Relaxed structures: CaZrP2O8

In CaZrP2O8, a fraction x of the P atoms was replaced by As. Every composition used one cell of 12 atoms with 2 of these sites, and the atoms and the lattice relaxed.

CaZrP2O8 (C2/m), relaxed in BEEF-vdW (VASP):
{"group": "C2/m", "cell": {"a": 8.326, "b": 5.407, "c": 7.303, "beta": 90.07}, "sites": [["Ca", "2a", 0, 0, 0], ["O", "4i", 0.2256, 0.5, 0.9213], ["O", "4i", 0.2368, 0, 0.4268], ["O", "8j", 0.0367, 0.2638, 0.7145], ["P", "4i", 0.145, 0.5, 0.7367], ["Zr", "2c", 0, 0, 0.5]]}

CaZrP2O8 (C2/m), relaxed in r2SCAN+rVV10 (VASP):
{"group": "C2/m", "cell": {"a": 8.105, "b": 5.344, "c": 7.15, "beta": 90.85}, "sites": [["Ca", "2a", 0, 0, 0], ["O", "4i", 0.2196, 0.5, 0.0748], ["O", "4i", 0.2441, 0, 0.5695], ["O", "8j", 0.028, 0.2626, 0.2815], ["P", "4i", 0.1377, 0.5, 0.2606], ["Zr", "2c", 0, 0, 0.5]]}

CaZrAsPO8 (Cm), relaxed in PBEsol (VASP):
{"group": "Cm", "cell": {"a": 8.316, "b": 5.492, "c": 7.187, "beta": 90.15}, "sites": [["As", "2a", 0.3561, 0, 0.2603], ["Ca", "2a", 0.4934, 0.5, 0.9966], ["O", "2a", 0.2212, 0.5, 0.9275], ["O", "2a", 0.2397, 0, 0.4548], ["O", "2a", 0.2631, 0.5, 0.5759], ["O", "2a", 0.266, 0, 0.0535], ["O", "4b", 0.0339, 0.2667, 0.7143], ["O", "4b", 0.4759, 0.256, 0.2794], ["P", "2a", 0.1417, 0.5, 0.739], ["Zr", "2a", 0.4992, 0.5, 0.5051]]}

CaZrAsPO8 (Cm), relaxed in BEEF-vdW (VASP):
{"group": "Cm", "cell": {"a": 8.426, "b": 5.559, "c": 7.325, "beta": 90.26}, "sites": [["As", "2a", 0.355, 0, 0.2623], ["Ca", "2a", 0.4931, 0.5, 0.9971], ["O", "2a", 0.2208, 0.5, 0.9223], ["O", "2a", 0.2376, 0, 0.4524], ["O", "2a", 0.2645, 0.5, 0.578], ["O", "2a", 0.2667, 0, 0.0575], ["O", "4b", 0.0365, 0.269, 0.7119], ["O", "4b", 0.4734, 0.2549, 0.2821], ["P", "2a", 0.143, 0.5, 0.7367], ["Zr", "2a", 0.4992, 0.5, 0.5058]]}

CaZrAsPO8 (Cm), relaxed in r2SCAN+rVV10 (VASP):
{"group": "Cm", "cell": {"a": 8.174, "b": 5.486, "c": 7.163, "beta": 90.7}, "sites": [["As", "2a", 0.3623, 0, 0.741], ["Ca", "2a", 0.4947, 0.5, 0.0044], ["O", "2a", 0.2145, 0.5, 0.0726], ["O", "2a", 0.2449, 0, 0.545], ["O", "2a", 0.2568, 0.5, 0.4255], ["O", "2a", 0.2747, 0, 0.9477], ["O", "4b", 0.0276, 0.2671, 0.2832], ["O", "4b", 0.4816, 0.255, 0.7214], ["P", "2a", 0.1352, 0.5, 0.2597], ["Zr", "2a", 0.4987, 0.5, 0.4948]]}

CaZrAsPO8 (Cm), relaxed in HSE06 (VASP):
{"group": "Cm", "cell": {"a": 8.37, "b": 5.482, "c": 7.263, "beta": 90.46}, "sites": [["As", "2a", 0.3541, 0, 0.2629], ["Ca", "2a", 0.4936, 0.5, 0.9974], ["O", "2a", 0.2226, 0.5, 0.9216], ["O", "2a", 0.2363, 0, 0.4494], ["O", "2a", 0.2644, 0, 0.0605], ["O", "2a", 0.2659, 0.5, 0.5787], ["O", "4b", 0.0385, 0.2685, 0.711], ["O", "4b", 0.4709, 0.254, 0.283], ["P", "2a", 0.1447, 0.5, 0.7361], ["Zr", "2a", 0.4997, 0.5, 0.5055]]}

CaZrAs2O8 (C2/m), relaxed in PBEsol (VASP):
{"group": "C2/m", "cell": {"a": 8.442, "b": 5.626, "c": 7.19, "beta": 90.07}, "sites": [["As", "4i", 0.142, 0.5, 0.7402], ["Ca", "2a", 0, 0, 0], ["O", "4i", 0.2306, 0.5, 0.947], ["O", "4i", 0.2372, 0, 0.4497], ["O", "8j", 0.0245, 0.2486, 0.7189], ["Zr", "2c", 0, 0, 0.5]]}

CaZrAs2O8 (C2/m), relaxed in BEEF-vdW (VASP):
{"group": "C2/m", "cell": {"a": 8.571, "b": 5.701, "c": 7.329, "beta": 90.23}, "sites": [["As", "4i", 0.1434, 0.5, 0.738], ["Ca", "2a", 0, 0, 0], ["O", "4i", 0.2305, 0.5, 0.9425], ["O", "4i", 0.235, 0, 0.4475], ["O", "8j", 0.027, 0.2501, 0.7165], ["Zr", "2c", 0, 0, 0.5]]}

CaZrAs2O8 (C2/m), relaxed in HSE06 (VASP):
{"group": "C2/m", "cell": {"a": 8.511, "b": 5.613, "c": 7.265, "beta": 90.43}, "sites": [["As", "4i", 0.1448, 0.5, 0.7375], ["Ca", "2a", 0, 0, 0], ["O", "4i", 0.2327, 0.5, 0.9401], ["O", "4i", 0.2335, 0, 0.4444], ["O", "8j", 0.0298, 0.251, 0.7154], ["Zr", "2c", 0, 0, 0.5]]}
